Relaxed structures from a DFT study of Hf on Zn's site in ZnO (P63mc)

They can include metastable forms and reference structures, such as a clean host or a free molecule. Learned potentials proposed many of the starting structures, and made any amorphous part.

A periodic cell (HfO36Zn35, charge +2), relaxed in r2SCAN:
72
Lattice="9.7064 0 0 4.8532 8.406 0 0 0 10.4233" pbc="T T T"
Zn 3.327 1.897 0.016
Zn 6.404 1.897 0.014
Zn 8.047 4.738 0.017
Zn 11.396 4.731 0.016
Zn 6.512 7.398 0.016
Zn 12.933 7.395 0.015
Zn 9.725 7.481 0.01
O 9.701 1.863 1.915
O 4.851 4.667 1.949
O 3.217 1.861 1.97
O 6.484 1.862 1.969
O 8.096 4.653 1.971
O 11.312 4.651 1.97
O 6.463 7.481 1.969
O 9.705 7.466 1.972
O 12.947 7.482 1.969
Zn 4.849 0.924 2.612
Zn 3.244 3.736 2.613
Zn 6.454 3.737 2.614
Zn 4.849 6.519 2.614
Zn 8.088 6.534 2.614
Zn 11.318 6.532 2.611
Zn 1.667 0.897 2.684
Zn 8.026 0.895 2.688
Zn 9.702 3.791 2.689
O 4.867 0.943 4.572
O 1.615 0.95 4.624
O 8.116 0.951 4.625
O 3.252 3.745 4.574
O 6.484 3.746 4.574
O 9.719 3.726 4.629
O 4.869 6.545 4.574
O 8.102 6.546 4.575
O 11.34 6.545 4.572
Zn 3.267 1.889 5.202
Zn 6.469 1.89 5.205
Zn 4.869 4.68 5.204
Zn 8.085 4.689 5.206
Zn 11.359 4.688 5.204
Zn 6.485 7.461 5.206
Zn 9.724 7.481 5.192
Zn 12.959 7.46 5.203
Zn 9.721 1.875 5.285
O 3.242 1.871 7.182
O 6.456 1.872 7.185
O 4.851 4.665 7.18
O 8.073 4.669 7.189
O 11.335 4.668 7.186
O 6.467 7.453 7.187
O 9.705 7.466 7.167
O 12.941 7.451 7.184
O 9.701 1.86 7.322
Zn 1.669 0.897 7.725
Zn 8.026 0.894 7.723
Zn 9.703 3.789 7.721
Zn 4.847 0.915 7.789
Zn 3.243 3.734 7.802
Zn 6.455 3.735 7.803
Zn 4.849 6.519 7.801
Zn 8.096 6.538 7.789
Zn 11.31 6.536 7.79
O 1.634 0.942 9.798
O 4.865 0.926 9.77
O 8.091 0.933 9.797
O 3.24 3.736 9.784
O 6.501 3.737 9.786
O 9.723 3.744 9.798
O 11.324 6.548 9.771
O 4.869 6.561 9.785
O 8.12 6.553 9.769
Hf 9.715 1.871 10.373
Zn 4.87 4.678 10.405

A periodic cell (HfO70Zn69, charge +2), relaxed in r2SCAN:
140
Lattice="9.7064 5.604 -5.2116 3.2355 11.208 5.2116 11.3242 -2.802 5.2116" pbc="T T T"
O 9.704 7.47 -3.317
O 8.101 4.68 -3.249
O 11.31 4.685 -3.238
Zn 6.472 3.728 -2.609
Zn 9.706 3.724 -2.586
Zn 8.026 6.499 -2.549
Zn 11.381 6.504 -2.541
O 1.624 0.923 -0.622
O 6.471 3.738 -0.638
O 9.703 3.745 -0.619
O 12.929 3.741 -0.626
O 16.149 3.722 -0.645
O 8.097 6.541 -0.618
O 11.322 6.549 -0.608
O 14.557 6.548 -0.628
O 9.717 9.33 -0.607
O 12.951 9.342 -0.614
O 11.336 12.13 -0.629
Zn 3.339 1.888 0.012
Zn 6.486 1.876 0
Zn 9.696 1.879 0.002
Zn 12.953 1.878 -0.001
Zn 4.866 4.675 -0.001
Zn 8.082 4.662 0.018
Zn 11.32 4.67 0.02
Zn 14.539 4.683 -0.009
Zn 17.681 4.689 0.011
Zn 6.462 7.467 0.018
Zn 9.706 7.469 0.039
Zn 12.954 7.486 0.032
Zn 16.163 7.487 0.016
Zn 8.089 10.268 0.021
Zn 11.345 10.274 0.032
Zn 14.566 10.274 0.04
Zn 12.952 13.051 0.015
O 4.83 -0.925 1.977
O 3.213 1.872 1.967
O 6.456 1.874 1.977
O 9.684 1.879 1.993
O 12.962 1.882 1.988
O 16.192 1.874 1.967
O 1.613 4.643 1.967
O 4.843 4.662 1.971
O 8.073 4.668 1.985
O 11.32 4.672 1.99
O 14.571 4.678 1.968
O 17.811 4.671 1.965
O 19.42 7.448 1.973
O 6.464 7.457 1.985
O 9.701 7.468 2
O 12.944 7.479 2.002
O 16.186 7.474 1.992
O 8.09 10.267 1.99
O 11.333 10.27 2.002
O 14.559 10.272 2.015
O 17.788 10.26 1.995
O 9.721 13.08 1.967
O 12.95 13.079 1.991
O 16.165 13.072 1.996
Zn 11.323 1.003 2.508
Zn 4.851 0.937 2.609
Zn 8.062 0.941 2.6
Zn 14.583 0.944 2.594
Zn 3.248 3.739 2.633
Zn 6.458 3.739 2.621
Zn 16.172 3.737 2.603
Zn 9.693 3.758 2.608
Zn 12.952 3.762 2.595
Zn 4.853 6.52 2.622
Zn 8.083 6.532 2.616
Zn 11.327 6.543 2.615
Zn 14.563 6.541 2.61
Zn 17.786 6.539 2.627
Zn 6.486 9.314 2.609
Zn 9.713 9.338 2.615
Zn 16.171 9.338 2.644
Zn 19.404 9.337 2.612
Zn 8.118 12.135 2.594
Zn 11.331 12.141 2.609
Zn 14.557 12.134 2.646
Zn 17.785 12.131 2.606
Zn 16.174 14.933 2.612
Zn 21.032 6.601 2.673
Zn 12.946 9.341 2.65
O 9.692 -1.878 4.591
O 8.094 0.928 4.587
O 11.322 0.941 4.59
O 14.551 0.925 4.577
O 6.469 3.738 4.596
O 16.181 3.732 4.574
O 9.704 3.758 4.585
O 12.944 3.755 4.574
O 4.858 6.531 4.596
O 8.092 6.537 4.591
O 11.329 6.542 4.592
O 14.566 6.535 4.588
O 17.803 6.528 4.593
O 3.236 9.342 4.586
O 6.492 9.323 4.586
O 9.716 9.339 4.593
O 12.958 9.348 4.642
O 16.172 9.338 4.638
O 19.415 9.323 4.585
O 8.109 12.131 4.572
O 11.327 12.147 4.588
O 14.558 12.134 4.639
O 17.787 12.134 4.587
O 21.008 12.12 4.564
Hf 11.326 -0.938 5.141
Zn 9.633 1.947 5.23
Zn 13.016 1.943 5.225
Zn 8.072 4.685 5.229
Zn 11.325 4.684 5.213
Zn 14.575 4.677 5.212
Zn 6.479 7.446 5.231
Zn 9.706 7.47 5.208
Zn 12.948 7.461 5.207
Zn 16.183 7.454 5.212
Zn 4.887 10.166 5.231
Zn 21.036 10.245 5.203
Zn 8.105 10.265 5.214
Zn 11.32 10.284 5.207
Zn 17.812 10.273 5.209
Zn 22.611 12.963 5.219
Zn 19.399 13.064 5.201
Zn 14.568 10.276 5.267
O 11.323 4.641 7.188
O 14.561 4.649 7.189
O 12.936 7.443 7.201
O 16.179 7.443 7.204
O 9.694 7.463 7.188
O 11.297 10.28 7.202
O 17.817 10.281 7.199
O 14.559 10.272 7.331
Zn 12.878 9.301 7.719
Zn 16.238 9.3 7.72
Zn 12.947 3.727 7.821
Zn 11.297 6.509 7.795
Zn 14.556 6.507 7.81
Zn 9.67 9.327 7.797

A periodic cell (HfO36Zn35, charge +2), relaxed in HSE06:
72
Lattice="9.7064 0 0 4.8532 8.406 0 0 0 10.4233" pbc="T T T"
Zn 3.326 1.895 0.018
Zn 6.394 1.893 0.017
Zn 8.037 4.734 0.016
Zn 11.393 4.731 0.017
Zn 6.503 7.39 0.016
Zn 12.928 7.389 0.017
Zn 9.716 7.475 0.006
O 9.712 1.868 1.913
O 3.225 1.865 1.971
O 6.487 1.865 1.971
O 4.857 4.67 1.953
O 8.102 4.66 1.97
O 11.319 4.657 1.971
O 6.471 7.485 1.97
O 9.71 7.472 1.97
O 12.95 7.484 1.971
Zn 4.855 0.927 2.612
Zn 3.25 3.741 2.612
Zn 6.463 3.741 2.612
Zn 4.856 6.524 2.612
Zn 8.097 6.539 2.612
Zn 11.321 6.538 2.611
Zn 1.679 0.898 2.683
Zn 8.03 0.898 2.683
Zn 9.708 3.803 2.684
O 1.611 0.944 4.624
O 4.86 0.938 4.574
O 8.108 0.944 4.623
O 3.246 3.741 4.575
O 6.476 3.741 4.575
O 9.714 3.723 4.625
O 4.862 6.538 4.575
O 8.096 6.54 4.575
O 11.333 6.54 4.574
Zn 3.261 1.885 5.203
Zn 6.461 1.886 5.203
Zn 4.862 4.674 5.209
Zn 8.077 4.683 5.204
Zn 11.353 4.682 5.204
Zn 6.478 7.454 5.204
Zn 9.716 7.476 5.194
Zn 12.953 7.453 5.203
Zn 9.713 1.871 5.275
O 3.248 1.875 7.186
O 6.464 1.875 7.186
O 4.857 4.669 7.189
O 8.082 4.674 7.187
O 11.339 4.672 7.186
O 6.474 7.459 7.187
O 9.711 7.471 7.172
O 12.947 7.457 7.186
O 9.709 1.866 7.32
Zn 1.674 0.902 7.713
Zn 8.037 0.9 7.712
Zn 9.71 3.795 7.711
Zn 4.856 0.922 7.788
Zn 3.248 3.74 7.803
Zn 6.465 3.74 7.803
Zn 4.857 6.526 7.802
Zn 8.102 6.541 7.788
Zn 11.318 6.54 7.789
O 1.631 0.936 9.798
O 4.859 0.923 9.776
O 8.083 0.929 9.796
O 3.233 3.732 9.793
O 6.492 3.731 9.793
O 9.716 3.741 9.798
O 8.108 6.547 9.774
O 11.32 6.545 9.776
O 4.862 6.556 9.793
Hf 9.703 1.864 10.364
Zn 4.863 4.674 10.408

A periodic cell (HfO36Zn35, charge +1, net moment 1 μB), relaxed in HSE06:
72
Lattice="9.7064 0 0 4.8532 8.406 0 0 0 10.4233" pbc="T T T"
Zn 3.323 1.895 0.02
Zn 6.394 1.894 0.019
Zn 8.036 4.733 0.018
Zn 11.391 4.727 0.018
Zn 6.501 7.39 0.018
Zn 12.929 7.391 0.018
Zn 9.715 7.474 0.009
O 9.711 1.868 1.908
O 3.227 1.866 1.974
O 6.487 1.866 1.973
O 4.858 4.671 1.955
O 8.103 4.661 1.972
O 11.32 4.659 1.973
O 6.473 7.485 1.972
O 9.711 7.472 1.973
O 12.95 7.484 1.973
Zn 4.856 0.928 2.612
Zn 3.25 3.741 2.611
Zn 6.464 3.741 2.611
Zn 4.857 6.526 2.61
Zn 8.097 6.54 2.612
Zn 11.323 6.538 2.611
Zn 1.678 0.9 2.68
Zn 8.033 0.899 2.68
Zn 9.709 3.8 2.681
O 1.61 0.944 4.623
O 4.859 0.937 4.576
O 8.107 0.942 4.623
O 3.245 3.74 4.576
O 6.475 3.74 4.576
O 9.713 3.722 4.624
O 4.86 6.537 4.575
O 8.095 6.54 4.576
O 11.331 6.539 4.575
Zn 3.259 1.884 5.201
Zn 6.461 1.885 5.203
Zn 4.861 4.673 5.207
Zn 8.077 4.681 5.203
Zn 11.351 4.681 5.203
Zn 6.476 7.454 5.203
Zn 9.715 7.475 5.195
Zn 12.952 7.453 5.203
Zn 9.712 1.87 5.276
O 3.25 1.876 7.184
O 6.465 1.876 7.185
O 4.858 4.67 7.185
O 8.082 4.675 7.185
O 11.34 4.674 7.185
O 6.475 7.459 7.185
O 9.712 7.472 7.172
O 12.947 7.458 7.185
O 9.71 1.866 7.318
Zn 1.674 0.903 7.714
Zn 8.039 0.902 7.715
Zn 9.71 3.794 7.712
Zn 4.856 0.923 7.79
Zn 3.249 3.741 7.803
Zn 6.466 3.741 7.804
Zn 4.857 6.527 7.803
Zn 8.102 6.542 7.789
Zn 11.319 6.541 7.791
O 1.632 0.934 9.795
O 4.857 0.922 9.776
O 8.084 0.932 9.797
O 3.232 3.732 9.79
O 6.49 3.731 9.791
O 9.714 3.737 9.796
O 8.108 6.547 9.774
O 11.319 6.544 9.776
O 4.86 6.554 9.79
Hf 9.708 1.862 10.364
Zn 4.861 4.673 10.409

A periodic cell (HfO36Zn35, charge +2), relaxed in DD-RSH-CAM:
72
Lattice="9.7064 0 0 4.8532 8.406 0 0 0 10.4233" pbc="T T T"
Zn 3.323 1.893 0.017
Zn 6.394 1.891 0.017
Zn 8.036 4.732 0.016
Zn 11.391 4.729 0.017
Zn 6.5 7.391 0.016
Zn 12.926 7.39 0.017
Zn 9.712 7.473 0.003
O 9.711 1.868 1.906
O 3.228 1.866 1.972
O 6.487 1.865 1.972
O 4.858 4.67 1.955
O 8.102 4.662 1.971
O 11.321 4.661 1.972
O 6.473 7.484 1.971
O 9.711 7.473 1.97
O 12.95 7.483 1.972
Zn 4.857 0.927 2.612
Zn 3.251 3.742 2.611
Zn 6.465 3.742 2.611
Zn 4.858 6.526 2.611
Zn 8.1 6.541 2.612
Zn 11.322 6.54 2.612
Zn 1.683 0.899 2.678
Zn 8.03 0.898 2.679
Zn 9.711 3.805 2.678
O 1.612 0.942 4.622
O 4.859 0.936 4.576
O 8.105 0.941 4.622
O 3.245 3.739 4.577
O 6.475 3.74 4.577
O 9.712 3.724 4.622
O 4.86 6.536 4.577
O 8.095 6.539 4.576
O 11.331 6.539 4.576
Zn 3.26 1.883 5.202
Zn 6.459 1.884 5.202
Zn 4.86 4.672 5.209
Zn 8.075 4.681 5.202
Zn 11.351 4.68 5.202
Zn 6.476 7.452 5.202
Zn 9.713 7.474 5.198
Zn 12.951 7.45 5.203
Zn 9.712 1.869 5.264
O 3.249 1.875 7.186
O 6.466 1.875 7.186
O 4.859 4.67 7.193
O 8.084 4.675 7.187
O 11.339 4.674 7.186
O 6.476 7.461 7.187
O 9.712 7.473 7.178
O 12.948 7.46 7.187
O 9.71 1.867 7.316
Zn 1.673 0.905 7.708
Zn 8.041 0.903 7.707
Zn 9.711 3.794 7.707
Zn 4.857 0.925 7.789
Zn 3.249 3.741 7.803
Zn 6.468 3.741 7.803
Zn 4.858 6.529 7.803
Zn 8.101 6.542 7.789
Zn 11.321 6.541 7.79
O 1.626 0.936 9.798
O 4.858 0.924 9.78
O 8.089 0.933 9.798
O 3.231 3.731 9.797
O 6.491 3.73 9.797
O 9.714 3.737 9.798
O 8.104 6.545 9.779
O 11.32 6.543 9.78
O 4.86 6.555 9.797
Hf 9.712 1.867 10.368
Zn 4.861 4.673 10.409

A periodic cell (HfO36Zn35, charge +1, net moment 1 μB), relaxed in DD-RSH-CAM:
72
Lattice="9.7064 0 0 4.8532 8.406 0 0 0 10.4233" pbc="T T T"
Zn 3.321 1.893 0.018
Zn 6.394 1.892 0.018
Zn 8.034 4.73 0.018
Zn 11.389 4.727 0.018
Zn 6.498 7.39 0.018
Zn 12.926 7.391 0.018
Zn 9.711 7.473 0.006
O 9.712 1.868 1.903
O 3.23 1.867 1.975
O 6.487 1.866 1.975
O 4.859 4.671 1.958
O 8.103 4.664 1.974
O 11.322 4.663 1.975
O 6.475 7.484 1.973
O 9.713 7.473 1.973
O 12.95 7.483 1.974
Zn 4.858 0.928 2.613
Zn 3.251 3.743 2.61
Zn 6.467 3.742 2.61
Zn 4.859 6.527 2.61
Zn 8.1 6.542 2.612
Zn 11.323 6.541 2.612
Zn 1.682 0.9 2.675
Zn 8.033 0.899 2.676
Zn 9.712 3.804 2.675
O 1.61 0.941 4.621
O 4.858 0.935 4.578
O 8.104 0.94 4.622
O 3.244 3.739 4.577
O 6.473 3.739 4.578
O 9.711 3.722 4.621
O 4.859 6.536 4.577
O 8.094 6.539 4.578
O 11.329 6.538 4.578
Zn 3.257 1.882 5.201
Zn 6.459 1.883 5.202
Zn 4.859 4.671 5.208
Zn 8.075 4.679 5.202
Zn 11.349 4.679 5.202
Zn 6.475 7.452 5.201
Zn 9.713 7.473 5.199
Zn 12.95 7.451 5.203
Zn 9.711 1.868 5.265
O 3.251 1.876 7.184
O 6.467 1.876 7.185
O 4.86 4.671 7.189
O 8.085 4.676 7.185
O 11.34 4.676 7.185
O 6.477 7.461 7.185
O 9.713 7.473 7.178
O 12.948 7.461 7.186
O 9.712 1.867 7.313
Zn 1.673 0.906 7.709
Zn 8.043 0.905 7.71
Zn 9.712 3.793 7.709
Zn 4.858 0.926 7.791
Zn 3.249 3.742 7.804
Zn 6.469 3.742 7.804
Zn 4.859 6.53 7.804
Zn 8.102 6.543 7.791
Zn 11.322 6.542 7.792
O 1.627 0.935 9.795
O 4.857 0.923 9.779
O 8.09 0.934 9.797
O 3.23 3.731 9.794
O 6.488 3.73 9.795
O 9.712 3.734 9.796
O 8.104 6.544 9.778
O 11.318 6.543 9.78
O 4.859 6.553 9.795
Hf 9.713 1.865 10.366
Zn 4.859 4.672 10.41
